Relaxed structures: Cd6ZnS2Se5

One point defect at a time was put into Cd6ZnS2Se5: Cd vacancy (site 1 of 6); Zn-on-Cd antisite (site 1 of 6); Cd vacancy (site 5 of 6). The perfect cell has 42 atoms. Its lattice was held, and the atoms relaxed.

A neutral Cd vacancy (site 1 of 6) in Cd6ZnS2Se5 (R3m), 42-atom cell, spin-polarized, relaxed in r2SCAN:
41
Lattice="6.3456 -3.6636 0 6.3456 3.6636 0 2.1152 1.2212 24.3279" pbc="T T T"
Se 4.231 0 2.366
Se 8.461 0 2.589
Se 6.346 3.664 2.589
Cd 2.202 1.171 3.508
Cd 6.259 1.172 3.507
Cd 10.576 1.322 3.508
S 2.12 1.219 6.079
S 6.342 1.219 6.078
S 10.576 1.226 6.079
Cd 6.348 -1.222 6.882
Cd 10.576 -1.219 6.882
Cd 8.459 2.442 6.882
Se 6.348 -1.222 9.558
Se 10.576 -1.219 9.558
Se 8.46 2.442 9.558
Cd 4.232 0.001 10.552
Cd 8.461 0.001 10.558
Cd 6.346 3.663 10.558
Se 4.231 0.001 13.22
Se 8.46 0.001 13.223
Se 6.346 3.663 13.223
Zn 2.116 1.221 13.951
Zn 6.345 1.221 13.958
Zn 10.576 1.222 13.951
Se 2.115 1.221 16.405
Se 6.345 1.221 16.414
Se 10.576 1.221 16.405
Cd 6.346 -1.225 17.413
Cd 10.572 -1.219 17.413
Cd 8.464 2.444 17.413
S 6.345 -1.231 19.944
S 10.568 -1.217 19.944
S 8.468 2.447 19.944
Cd 4.234 0.002 20.815
Cd 8.456 0.002 20.816
Cd 6.345 3.658 20.816
Se 4.398 0.097 23.445
Se 8.291 0.097 23.445
Se 6.345 3.469 23.445
Cd 2.114 1.221 24.211
Cd 10.575 1.221 24.211

A neutral Cd vacancy (site 1 of 6) in Cd6ZnS2Se5 (R3m), 42-atom cell, spin-polarized, relaxed in PBEsol:
41
Lattice="6.2946 -3.6342 0 6.2946 3.6342 0 2.0982 1.2114 24.1112" pbc="T T T"
Se 4.198 0.001 2.289
Se 8.394 0 2.551
Se 6.295 3.635 2.551
Cd 2.194 1.157 3.458
Cd 6.201 1.157 3.459
Cd 10.492 1.321 3.458
S 2.104 1.209 6.009
S 6.29 1.209 6.009
S 10.492 1.218 6.009
Cd 6.298 -1.213 6.803
Cd 10.491 -1.207 6.803
Cd 8.39 2.421 6.803
Se 6.297 -1.213 9.462
Se 10.491 -1.209 9.462
Se 8.392 2.422 9.462
Cd 4.197 0.001 10.451
Cd 8.392 0.001 10.459
Cd 6.295 3.633 10.459
Se 4.197 0.001 13.1
Se 8.392 0.001 13.104
Se 6.295 3.633 13.104
Zn 2.099 1.211 13.828
Zn 6.294 1.211 13.837
Zn 10.491 1.212 13.828
Se 2.098 1.211 16.272
Se 6.294 1.211 16.283
Se 10.491 1.211 16.272
Cd 6.295 -1.217 17.281
Cd 10.487 -1.209 17.281
Cd 8.396 2.425 17.281
S 6.294 -1.223 19.79
S 10.481 -1.206 19.79
S 8.401 2.428 19.79
Cd 4.2 0.002 20.655
Cd 8.388 0.002 20.656
Cd 6.294 3.628 20.656
Se 4.401 0.118 23.263
Se 8.188 0.118 23.263
Se 6.294 3.398 23.263
Cd 2.098 1.211 23.97
Cd 10.49 1.211 23.97

A neutral Zn-on-Cd antisite (site 1 of 6) in Cd6ZnS2Se5 (R3m), 42-atom cell, relaxed in r2SCAN:
42
Lattice="6.3456 -3.6636 0 6.3456 3.6636 0 2.1152 1.2212 24.3279" pbc="T T T"
Se 4.23 0 2.428
Se 8.461 0 2.616
Se 6.346 3.664 2.616
Cd 2.152 1.2 3.538
Cd 6.309 1.2 3.538
Cd 10.576 1.264 3.538
S 2.127 1.215 6.087
S 6.334 1.215 6.088
S 10.576 1.235 6.087
Cd 6.354 -1.226 6.903
Cd 10.576 -1.211 6.903
Cd 8.452 2.437 6.903
Se 6.348 -1.223 9.565
Se 10.575 -1.218 9.565
Se 8.459 2.441 9.565
Cd 4.231 0 10.553
Cd 8.46 0 10.562
Cd 6.346 3.663 10.562
Se 4.231 0.001 13.22
Se 8.46 0.001 13.226
Se 6.345 3.662 13.226
Zn 2.116 1.221 13.94
Zn 6.344 1.221 13.948
Zn 10.576 1.222 13.94
Se 2.116 1.221 16.398
Se 6.345 1.221 16.409
Se 10.576 1.222 16.398
Cd 6.346 -1.226 17.382
Cd 10.572 -1.219 17.382
Cd 8.464 2.444 17.382
S 6.346 -1.239 19.932
S 10.56 -1.212 19.932
S 8.476 2.451 19.932
Cd 4.249 0.011 20.749
Cd 8.442 0.011 20.75
Cd 6.346 3.642 20.75
Se 4.342 0.064 23.414
Se 8.349 0.064 23.414
Se 6.346 3.535 23.414
Cd 2.115 1.221 24.299
Zn 6.346 1.221 24.271
Cd 10.576 1.221 24.299

A neutral Zn-on-Cd antisite (site 1 of 6) in Cd6ZnS2Se5 (R3m), 42-atom cell, relaxed in PBEsol:
42
Lattice="6.2946 -3.6342 0 6.2946 3.6342 0 2.0982 1.2114 24.1112" pbc="T T T"
Se 4.197 0 2.415
Se 8.393 0 2.592
Se 6.295 3.634 2.592
Cd 2.133 1.191 3.51
Cd 6.26 1.191 3.51
Cd 10.491 1.252 3.51
S 2.109 1.205 6.036
S 6.284 1.205 6.036
S 10.491 1.224 6.036
Cd 6.303 -1.216 6.837
Cd 10.491 -1.202 6.837
Cd 8.385 2.418 6.837
Se 6.297 -1.214 9.477
Se 10.49 -1.208 9.477
Se 8.391 2.422 9.477
Cd 4.197 0.001 10.455
Cd 8.392 0.001 10.465
Cd 6.295 3.633 10.465
Se 4.197 0 13.099
Se 8.392 0 13.105
Se 6.294 3.633 13.105
Zn 2.099 1.211 13.81
Zn 6.293 1.211 13.818
Zn 10.491 1.213 13.81
Se 2.098 1.211 16.256
Se 6.294 1.211 16.267
Se 10.491 1.212 16.256
Cd 6.295 -1.216 17.233
Cd 10.487 -1.209 17.233
Cd 8.396 2.425 17.233
S 6.295 -1.229 19.759
S 10.476 -1.203 19.759
S 8.408 2.432 19.759
Cd 4.214 0.01 20.562
Cd 8.375 0.01 20.562
Cd 6.295 3.614 20.562
Se 4.304 0.062 23.204
Se 8.285 0.062 23.204
Se 6.295 3.51 23.204
Cd 2.098 1.211 24.08
Zn 6.295 1.211 24.059
Cd 10.491 1.211 24.08

A neutral Cd vacancy (site 5 of 6) in Cd6ZnS2Se5 (R3m), 42-atom cell, relaxed in r2SCAN:
41
Lattice="6.3456 -3.6636 0 6.3456 3.6636 0 2.1152 1.2212 24.3279" pbc="T T T"
Cd 4.23 -0.001 0.041
Cd 8.46 0 0.041
Cd 6.346 3.664 0.041
Se 4.229 -0.001 2.676
Se 8.459 -0.001 2.676
Se 6.344 3.663 2.676
Cd 2.121 1.224 3.748
Cd 6.337 1.225 3.748
Cd 10.575 1.212 3.748
S 2.116 1.222 6.224
S 6.342 1.222 6.225
S 10.575 1.218 6.225
Cd 6.344 -1.222 6.876
Cd 8.46 2.442 6.876
Se 4.232 2.443 9.333
Se 6.346 -1.22 9.6
Se 8.462 2.443 9.6
Cd 8.552 -0.052 10.476
Cd 4.231 0.105 10.476
Cd 6.257 3.613 10.476
Se 4.231 0.007 13.17
Se 8.467 -0.003 13.17
Se 6.341 3.661 13.169
Zn 2.116 1.222 13.875
Zn 6.345 1.222 13.875
Zn 10.577 1.221 13.875
Se 2.113 1.22 16.344
Se 6.348 1.22 16.343
Se 10.576 1.224 16.343
Cd 6.346 -1.221 17.328
Cd 4.231 2.443 17.32
Cd 8.461 2.443 17.328
S 6.346 -1.221 19.875
S 4.231 2.443 19.87
S 8.461 2.443 19.875
Cd 4.231 0.001 20.699
Cd 8.462 0 20.699
Cd 6.345 3.663 20.7
Se 4.23 0 23.356
Se 8.461 0 23.356
Se 6.345 3.663 23.357

A neutral Cd vacancy (site 5 of 6) in Cd6ZnS2Se5 (R3m), 42-atom cell, relaxed in PBEsol:
41
Lattice="6.2946 -3.6342 0 6.2946 3.6342 0 2.0982 1.2114 24.1112" pbc="T T T"
Cd 4.197 -0.001 0.054
Cd 8.392 0 0.054
Cd 6.295 3.634 0.053
Se 4.195 0 2.668
Se 8.392 -0.001 2.668
Se 6.293 3.633 2.668
Cd 2.101 1.213 3.732
Cd 6.29 1.213 3.733
Cd 10.49 1.206 3.733
S 2.116 1.222 6.191
S 6.272 1.222 6.192
S 10.489 1.187 6.192
Cd 6.293 -1.213 6.801
Cd 8.391 2.422 6.801
Se 4.196 2.423 9.183
Se 6.294 -1.212 9.505
Se 8.393 2.423 9.505
Cd 8.495 -0.059 10.363
Cd 4.196 0.118 10.363
Cd 6.192 3.575 10.363
Se 4.198 0.009 13.034
Se 8.401 -0.003 13.034
Se 6.289 3.631 13.034
Zn 2.099 1.212 13.737
Zn 6.296 1.212 13.737
Zn 10.492 1.213 13.737
Se 2.096 1.21 16.196
Se 6.299 1.21 16.196
Se 10.492 1.216 16.196
Cd 6.296 -1.211 17.179
Cd 4.198 2.424 17.168
Cd 8.394 2.424 17.179
S 6.295 -1.211 19.706
S 4.197 2.423 19.698
S 8.393 2.423 19.706
Cd 4.197 0.002 20.517
Cd 8.395 -0.001 20.517
Cd 6.294 3.634 20.519
Se 4.196 0 23.157
Se 8.393 0 23.157
Se 6.294 3.634 23.158
